Relaxed structures: Y6NiSb2

In Y6NiSb2, one Y atom in 18 (11-fold site) was replaced by Er or Ta. All runs used one cell of 27 atoms, in which the atoms and the lattice relaxed.

Y6NiSb2 (started in P-62m), spin-polarized, relaxed in HSE06 (doubtful):
{"group": "P31m", "cell": {"a": 8.307, "c": 4.075}, "sites": [["Ni", "1a", 0, 0, 0.9998], ["Sb", "2b", "1/3", "2/3", 0.5001], ["Y", "3c", 0, 0.2376, 0.5], ["Y", "3c", 0, 0.5937, 0]]}

Y6NiSb2 (started in P-62m), spin-polarized, relaxed in HSE03 (doubtful):
{"group": "P31m", "cell": {"a": 8.315, "c": 4.07}, "sites": [["Ni", "1a", 0, 0, 0.9999], ["Sb", "2b", "1/3", "2/3", 0.5001], ["Y", "3c", 0, 0.2379, 0.5], ["Y", "3c", 0, 0.5946, 0]]}

Ta substituting for Y (11-fold site) in Y6NiSb2 (P-62m), 1 in 18, spin-polarized, relaxed in PBEsol:
27
Lattice="8.2007 0 -3.9453 -4.0972 -7.0076 -3.9388 -4.0972 7.0076 -3.9388" pbc="T T T"
Y 1.055 -1.651 -10.038
Y 1.055 1.651 -10.038
Y -1.99 0 -9.611
Y 3.251 0 -8.01
Y 2.395 -4.223 -7.89
Ta -4.761 0 -7.861
Ni 0.207 0 -7.911
Y 2.395 4.223 -7.89
Y -1.623 -2.912 -7.837
Y -1.623 2.912 -7.837
Sb -4.097 -2.311 -5.977
Sb 4.077 -2.332 -5.954
Y -1.989 0 -6.041
Sb -4.097 2.311 -5.977
Sb 4.077 2.332 -5.954
Y 0.976 -1.681 -5.886
Y 0.976 1.681 -5.886
Y -3.066 -5.371 -5.763
Sb 0.003 -4.74 -5.791
Sb 0.003 4.74 -5.791
Y -3.066 5.371 -5.763
Y -1.645 -2.807 -3.966
Y -1.645 2.807 -3.966
Ni 0.074 0 -3.925
Ni 7.83 0 -3.931
Y 3.314 0 -3.84
Y -1.993 0 -2.098

Ta substituting for Y (11-fold site) in Y6NiSb2 (P-62m), 1 in 18, spin-polarized, relaxed in r2SCAN (doubtful):
27
Lattice="8.2672 0 -4.0273 -4.1316 -7.135 -4.0231 -4.1316 7.135 -4.0231" pbc="T T T"
Y 1.048 -1.666 -10.223
Y 1.048 1.666 -10.223
Y -2.025 0 -9.878
Y 3.325 0 -8.163
Ni 0.185 0 -8.086
Y 2.416 -4.245 -8.044
Y -1.629 -2.941 -8.029
Ta -4.853 0 -8.039
Y -1.629 2.941 -8.029
Y 2.416 4.245 -8.044
Y -2.036 0 -6.181
Sb 4.124 -2.362 -6.053
Sb -4.142 -2.347 -6.136
Sb -4.142 2.347 -6.136
Sb 4.124 2.362 -6.053
Y 0.982 -1.691 -6.03
Y 0.982 1.691 -6.03
Y -3.095 -5.478 -5.89
Sb -0.002 -4.812 -5.923
Sb -0.002 4.812 -5.923
Y -3.095 5.478 -5.89
Y -1.654 -2.84 -4.042
Ni 0.016 0 -4.001
Ni 8.014 0 -4.008
Y -1.654 2.84 -4.042
Y 3.335 0 -3.928
Y -1.999 0 -2.043

Ta substituting for Y (11-fold site) in Y6NiSb2 (P-62m), 1 in 18, spin-polarized, relaxed in HSE06 (doubtful):
27
Lattice="8.2737 0 -4.0179 -4.1337 -7.133 -4.0114 -4.1337 7.133 -4.0114" pbc="T T T"
Y 1.052 -1.664 -10.204
Y 1.052 1.664 -10.204
Y -2.024 0 -9.84
Ni 0.223 0 -8.058
Y 3.319 0 -8.146
Y 2.412 -4.249 -8.024
Y -1.629 -2.943 -8
Ta -4.859 0 -8.02
Y -1.629 2.943 -8
Y 2.412 4.249 -8.024
Y -2.045 0 -6.155
Sb -4.148 -2.34 -6.123
Sb -4.148 2.34 -6.123
Sb 4.126 -2.36 -6.039
Y 0.98 -1.692 -6.007
Y 0.98 1.692 -6.007
Sb 4.126 2.36 -6.039
Y -3.092 -5.475 -5.872
Sb 0 -4.821 -5.9
Sb 0 4.821 -5.9
Y -3.092 5.475 -5.872
Y -1.657 -2.855 -4.035
Ni 0.046 0 -3.991
Ni 8.001 0 -4.003
Y -1.657 2.855 -4.035
Y 3.341 0 -3.911
Y -1.998 0 -2.057

Ta substituting for Y (11-fold site) in Y6NiSb2 (P-62m), 1 in 18, spin-polarized, relaxed in HSE03 (doubtful):
27
Lattice="8.2812 0 -4.0149 -4.1376 -7.1339 -4.0085 -4.1376 7.1339 -4.0085" pbc="T T T"
Y 1.054 -1.666 -10.196
Y 1.054 1.666 -10.196
Y -2.028 0 -9.836
Ni 0.211 0 -8.053
Y 3.322 0 -8.138
Y 2.415 -4.248 -8.02
Y -1.63 -2.944 -7.994
Ta -4.856 0 -8.014
Y -1.63 2.944 -7.994
Y 2.415 4.248 -8.02
Sb -4.151 -2.339 -6.119
Y -2.048 0 -6.149
Sb -4.151 2.339 -6.119
Sb 4.129 -2.361 -6.036
Y 0.981 -1.694 -6.003
Y 0.981 1.694 -6.003
Sb 4.129 2.361 -6.036
Y -3.095 -5.475 -5.868
Sb 0 -4.823 -5.895
Sb 0 4.823 -5.895
Y -3.095 5.475 -5.868
Y -1.659 -2.855 -4.031
Ni 0.051 0 -3.986
Ni 8.01 0 -4
Y -1.659 2.855 -4.031
Y 3.343 0 -3.91
Y -2.004 0 -2.055
